Relaxed structures: InGaP2

Biaxial strain was applied to InGaP2 in the (001) plane. Positive strain is tensile. The atoms and the rest of the lattice relaxed, so that the only stress is the imposed one.

InGaP2 (Pmn21), relaxed in PBE:
{"group": "Pmn2_1", "cell": {"a": 4.044, "b": 8.127, "c": 5.725}, "sites": [["Ga", "2a", 0, 0.3834, 0.9972], ["In", "2a", 0, 0.8659, 0.0004], ["P", "2a", 0, 0.1375, 0.7709], ["P", "2a", 0, 0.6114, 0.7315]]}

InGaP2 (Pmn21), -0.75% biaxial strain in the (001) plane, relaxed in PBE:
{"group": "Pmn2_1", "cell": {"a": 4.014, "b": 8.066, "c": 5.765}, "sites": [["Ga", "2a", 0, 0.3835, 0.9974], ["In", "2a", 0, 0.8658, 0.0003], ["P", "2a", 0, 0.1375, 0.7708], ["P", "2a", 0, 0.6112, 0.7315]]}

InGaP2 (Pmn21), -0.75% biaxial strain in the (001) plane, relaxed in r2SCAN:
{"group": "Pmn2_1", "cell": {"a": 3.974, "b": 7.993, "c": 5.713}, "sites": [["Ga", "2a", 0, 0.3837, 0.9975], ["In", "2a", 0, 0.8656, 0.9999], ["P", "2a", 0, 0.1379, 0.7715], ["P", "2a", 0, 0.6108, 0.7311]]}

InGaP2 (Pmn21), -1.5% biaxial strain in the (001) plane, relaxed in PBE:
{"group": "Pmn2_1", "cell": {"a": 3.983, "b": 8.005, "c": 5.805}, "sites": [["Ga", "2a", 0, 0.3835, 0.9976], ["In", "2a", 0, 0.8657, 0.0002], ["P", "2a", 0, 0.1376, 0.7708], ["P", "2a", 0, 0.6111, 0.7315]]}

InGaP2 (Pmn21), -1.5% biaxial strain in the (001) plane, relaxed in r2SCAN:
{"group": "Pmn2_1", "cell": {"a": 3.944, "b": 7.933, "c": 5.754}, "sites": [["Ga", "2a", 0, 0.3837, 0.9976], ["In", "2a", 0, 0.8654, 0.9998], ["P", "2a", 0, 0.1379, 0.7714], ["P", "2a", 0, 0.6107, 0.7311]]}

InGaP2 (Pmn21), -2.25% biaxial strain in the (001) plane, relaxed in PBE:
{"group": "Pmn2_1", "cell": {"a": 3.953, "b": 7.944, "c": 5.845}, "sites": [["Ga", "2a", 0, 0.3836, 0.9977], ["In", "2a", 0, 0.8655, 0.0001], ["P", "2a", 0, 0.1376, 0.7708], ["P", "2a", 0, 0.611, 0.7314]]}

InGaP2 (Pmn21), -2.25% biaxial strain in the (001) plane, relaxed in r2SCAN:
{"group": "Pmn2_1", "cell": {"a": 3.914, "b": 7.872, "c": 5.794}, "sites": [["Ga", "2a", 0, 0.3838, 0.9978], ["In", "2a", 0, 0.8653, 0.9998], ["P", "2a", 0, 0.1379, 0.7714], ["P", "2a", 0, 0.6106, 0.731]]}

InGaP2 (Pmn21), -2.25% biaxial strain in the (001) plane, other dimensions held, relaxed in PBE:
{"group": "Pmn2_1", "cell": {"a": 3.953, "b": 7.944, "c": 5.725}, "sites": [["Ga", "2a", 0, 0.3836, 0.9981], ["In", "2a", 0, 0.8654, 0.9996], ["P", "2a", 0, 0.1376, 0.7713], ["P", "2a", 0, 0.6107, 0.7311]]}

InGaP2 (Pmn21), -2.25% biaxial strain in the (001) plane, other dimensions held, relaxed in r2SCAN:
{"group": "Pmn2_1", "cell": {"a": 3.914, "b": 7.872, "c": 5.673}, "sites": [["Ga", "2a", 0, 0.3838, 0.9982], ["In", "2a", 0, 0.8651, 0.9992], ["P", "2a", 0, 0.138, 0.7719], ["P", "2a", 0, 0.6103, 0.7307]]}
